Relaxed structures: Sr2CaPt6PdB2

One point defect at a time was put into Sr2CaPt6PdB2: Pt-on-B antisite; Sr vacancy; Pt vacancy. The perfect cell has 36 atoms. Its lattice was held, and the atoms relaxed.

Sr2CaPt6PdB2 (P-1), relaxed in r2SCAN:
{"group": "P-1", "cell": {"a": 5.544, "b": 5.544, "c": 8.367, "alpha": 70.68, "beta": 70.68, "gamma": 60.03}, "sites": [["B", "2i", 0.3314, 0.3321, 0.0049], ["Ca", "1a", 0, 0, 0], ["Pd", "1h", 0.5, 0.5, 0.5], ["Pt", "2i", 0.0661, 0.5631, 0.8078], ["Pt", "2i", 0.437, 0.4369, 0.1922], ["Pt", "2i", 0.4371, 0.9338, 0.1921], ["Sr", "2i", 0.1423, 0.1422, 0.5733]]}

Sr2CaPt6PdB2 (P-1), relaxed in PBEsol:
{"group": "P-1", "cell": {"a": 5.508, "b": 5.508, "c": 8.297, "alpha": 70.65, "beta": 70.65, "gamma": 60.03}, "sites": [["B", "2i", 0.3316, 0.3323, 0.0043], ["Ca", "1a", 0, 0, 0], ["Pd", "1h", 0.5, 0.5, 0.5], ["Pt", "2i", 0.0667, 0.5635, 0.8064], ["Pt", "2i", 0.4366, 0.4365, 0.1936], ["Pt", "2i", 0.4367, 0.9332, 0.1935], ["Sr", "2i", 0.1424, 0.1424, 0.5728]]}

A neutral Pt-on-B antisite in Sr2CaPt6PdB2 (P-1), 36-atom cell, relaxed in r2SCAN:
36
Lattice="2.774 -1.6008 -7.733 -8.3152 -4.8008 0.0022 -0.0024 9.6056 -0.0011" pbc="T T T"
B 0.001 -0.031 -7.717
Ca -0.002 3.374 -7.706
B -2.744 4.82 -7.716
B 2.743 4.819 -7.714
Ca 2.623 7.922 -7.706
Pt -0.081 -3.147 -7.635
Pt -4.193 -4.029 -6.292
Pt -5.498 -1.625 -6.283
Pt -4.114 0.776 -6.283
Pt -1.379 0.848 -6.294
Pt 1.386 0.857 -6.314
Pt -2.822 3.175 -6.313
Pt 1.534 5.514 -5.93
Pt 0.035 -1.407 -5.838
Pt -1.534 5.477 -5.844
Sr -2.802 -1.583 -4.499
Sr 0.005 3.146 -4.407
Sr -5.495 3.226 -4.405
Pd -2.764 1.69 -3.951
Pd -5.614 -3.251 -3.949
Pd 0.066 6.365 -3.823
Sr -5.545 0.002 -3.276
Sr 0.028 0.028 -3.226
Sr -2.782 4.767 -3.229
Pt -4.216 -2.45 -1.808
Pt -2.759 0.079 -1.81
Pt -1.33 7.17 -1.709
Pt -6.922 -2.419 -1.492
Pt -6.922 2.379 -1.481
Pt -4.138 2.407 -1.494
Pt -1.406 2.414 -1.497
Pt -5.565 4.816 -1.496
Pt 0.025 4.808 -1.483
B -5.537 3.205 -0.071
B 0.003 3.194 -0.072
Ca -5.438 -0.06 -0.018

A neutral Pt-on-B antisite in Sr2CaPt6PdB2 (P-1), 36-atom cell, relaxed in PBEsol:
36
Lattice="2.7561 -1.59 -7.6657 -8.2607 -4.7693 0.0026 -0.0021 9.5423 -0.0013" pbc="T T T"
B 0 -0.074 -7.655
B -2.688 4.812 -7.654
Pt -0.097 -3.12 -7.575
Ca 0 3.345 -7.637
B 2.7 4.802 -7.646
Ca 2.613 7.872 -7.638
Pt 1.378 0.842 -6.255
Pt -2.794 3.159 -6.254
Pt -4.157 -3.999 -6.23
Pt -5.469 -1.612 -6.217
Pt -4.091 0.777 -6.218
Pt -1.369 0.834 -6.232
Pt 1.511 5.487 -5.873
Pt 0.038 -1.412 -5.769
Pt -1.51 5.446 -5.772
Sr -2.785 -1.571 -4.47
Sr 0.007 3.123 -4.363
Sr -5.455 3.205 -4.361
Pd -5.582 -3.235 -3.918
Pd -2.743 1.684 -3.919
Pd 0.073 6.32 -3.775
Sr -5.508 0.002 -3.252
Sr 0.029 0.031 -3.198
Sr -2.766 4.732 -3.199
Pt -4.186 -2.432 -1.812
Pt -2.741 0.074 -1.812
Pt -1.33 7.129 -1.703
Pt -6.872 -2.403 -1.487
Pt -6.882 2.367 -1.469
Pt -4.109 2.387 -1.489
Pt -1.397 2.392 -1.492
Pt -5.523 4.788 -1.491
Pt 0.019 4.779 -1.472
B -5.498 3.184 -0.065
B 0.004 3.171 -0.067
Ca -5.417 -0.051 -0.022

A neutral Sr vacancy in Sr2CaPt6PdB2 (P-1), 36-atom cell, relaxed in r2SCAN:
35
Lattice="2.774 -1.6008 -7.733 -8.3152 -4.8008 0.0022 -0.0024 9.6056 -0.0011" pbc="T T T"
B -5.519 -0.012 -7.684
B -0.006 0.001 -7.698
B -2.775 4.81 -7.698
Ca -2.779 -1.594 -7.418
Pt -4.198 -4.022 -6.271
Pt -5.586 -1.626 -6.256
Pt -1.387 0.849 -6.273
Pt 1.386 0.798 -6.251
Pt -4.155 0.853 -6.257
Pt -2.769 3.206 -6.25
Pt 0.049 -1.621 -6.242
Pt -1.344 5.574 -6.242
Pt 1.397 5.597 -6.214
Sr -5.543 3.215 -4.379
Sr -0.009 3.195 -4.38
Pd -5.649 -3.251 -3.873
Pd -2.781 1.72 -3.875
Pd 0.107 6.342 -3.858
Sr -0.411 -0.234 -3.458
Sr -2.775 5.277 -3.458
Sr -5.216 -0.188 -3.367
Pt -6.923 -2.412 -1.495
Pt -6.917 2.369 -1.488
Pt -4.144 2.403 -1.496
Pt -1.404 2.403 -1.501
Pt -5.555 4.818 -1.501
Pt 0.036 4.808 -1.49
Pt -4.173 -2.397 -1.432
Pt -2.782 0.013 -1.432
Pt -1.36 7.189 -1.427
B -5.547 3.22 -0.057
B -0.015 3.196 -0.058
Ca -8.289 -4.792 -0.047
Ca -2.768 4.777 -0.049
B -2.754 7.994 -0.004

A neutral Sr vacancy in Sr2CaPt6PdB2 (P-1), 36-atom cell, relaxed in PBEsol:
35
Lattice="2.7561 -1.59 -7.6657 -8.2607 -4.7693 0.0026 -0.0021 9.5423 -0.0013" pbc="T T T"
B -5.484 -0.011 -7.623
B -0.005 0 -7.635
B -2.756 4.779 -7.635
Ca -2.76 -1.584 -7.365
Pt -4.168 -3.993 -6.202
Pt -5.545 -1.614 -6.189
Pt 0.044 -1.611 -6.179
Pt -4.127 0.844 -6.19
Pt -1.379 0.84 -6.204
Pt 1.379 0.793 -6.186
Pt -2.751 3.184 -6.185
Pt -1.337 5.542 -6.179
Pt 1.386 5.562 -6.158
Sr -5.506 3.19 -4.344
Sr -0.006 3.176 -4.345
Pd -5.599 -3.224 -3.838
Pd -2.761 1.695 -3.84
Pd 0.093 6.308 -3.827
Sr -0.369 -0.211 -3.415
Sr -2.756 5.197 -3.415
Sr -5.205 -0.173 -3.332
Pt -6.878 -2.396 -1.489
Pt -6.873 2.355 -1.485
Pt -4.117 2.387 -1.491
Pt -1.395 2.389 -1.497
Pt -5.521 4.787 -1.497
Pt 0.033 4.777 -1.487
Pt -4.147 -2.383 -1.439
Pt -2.763 0.014 -1.439
Pt -1.352 7.142 -1.435
Ca -8.239 -4.762 -0.04
B -5.511 3.197 -0.049
B -0.015 3.176 -0.05
Ca -2.751 4.749 -0.043
B -2.738 7.942 -0.009

A neutral Pt vacancy in Sr2CaPt6PdB2 (P-1), 36-atom cell, relaxed in r2SCAN:
35
Lattice="2.774 -1.6008 -7.733 -8.3152 -4.8008 0.0022 -0.0024 9.6056 -0.0011" pbc="T T T"
Ca -5.522 -6.373 -7.715
Ca -2.785 -1.63 -7.716
B -5.53 -0.005 -7.697
B 0.014 -0.007 -7.698
B -2.74 4.786 -7.693
Pt -5.537 -1.649 -6.262
Pt 1.434 0.822 -6.264
Pt -2.757 3.216 -6.276
Pt -1.39 5.585 -6.277
Pt 1.411 5.65 -6.251
Pt 0.001 -1.614 -6.244
Pt -4.145 0.81 -6.244
Pt -1.412 0.757 -6.25
Sr -2.794 -1.607 -4.43
Sr -5.55 3.227 -4.429
Sr -0.011 3.208 -4.435
Pd -5.599 -3.168 -3.879
Pd -2.769 1.62 -3.876
Pd -0.015 6.393 -3.877
Sr -5.541 0.018 -3.288
Sr -0.012 -0.009 -3.289
Sr -2.768 4.801 -3.308
Pt -4.171 -2.4 -1.5
Pt -2.773 0.01 -1.49
Pt -6.94 2.399 -1.489
Pt -4.143 2.41 -1.481
Pt -1.388 2.389 -1.484
Pt -5.553 4.816 -1.501
Pt 0.009 4.81 -1.485
Pt -1.387 7.187 -1.482
Pt -6.919 -2.406 -1.362
B -2.774 -1.591 -0.049
B -5.554 3.201 -0.049
B -0.012 3.209 -0.024
Ca -2.766 4.799 -0.013

A neutral Pt vacancy in Sr2CaPt6PdB2 (P-1), 36-atom cell, relaxed in PBEsol:
35
Lattice="2.7561 -1.59 -7.6657 -8.2607 -4.7693 0.0026 -0.0021 9.5423 -0.0013" pbc="T T T"
Ca -2.764 -1.615 -7.651
Ca -5.487 -6.335 -7.65
B -5.493 -0.007 -7.632
B 0.016 -0.007 -7.634
B -2.733 4.761 -7.625
Pt -5.497 -1.641 -6.195
Pt 0.003 -1.604 -6.179
Pt -4.116 0.804 -6.179
Pt -1.4 0.756 -6.185
Pt 1.429 0.814 -6.197
Pt -2.739 3.193 -6.211
Pt -1.379 5.55 -6.212
Pt 1.4 5.608 -6.186
Sr -2.775 -1.594 -4.387
Sr -5.515 3.203 -4.386
Sr -0.011 3.187 -4.393
Pd -5.564 -3.146 -3.843
Pd -2.751 1.611 -3.841
Pd -0.017 6.35 -3.842
Sr -5.505 0.017 -3.264
Sr -0.011 -0.009 -3.265
Sr -2.753 4.771 -3.284
Pt -4.147 -2.384 -1.494
Pt -2.754 0.011 -1.488
Pt -6.895 2.382 -1.487
Pt -4.115 2.394 -1.478
Pt -1.379 2.374 -1.48
Pt -5.518 4.787 -1.495
Pt 0.008 4.779 -1.481
Pt -1.377 7.14 -1.48
Pt -6.875 -2.389 -1.375
B -2.756 -1.583 -0.042
B -5.516 3.181 -0.041
B -0.004 3.183 -0.018
Ca -2.747 4.767 -0.011
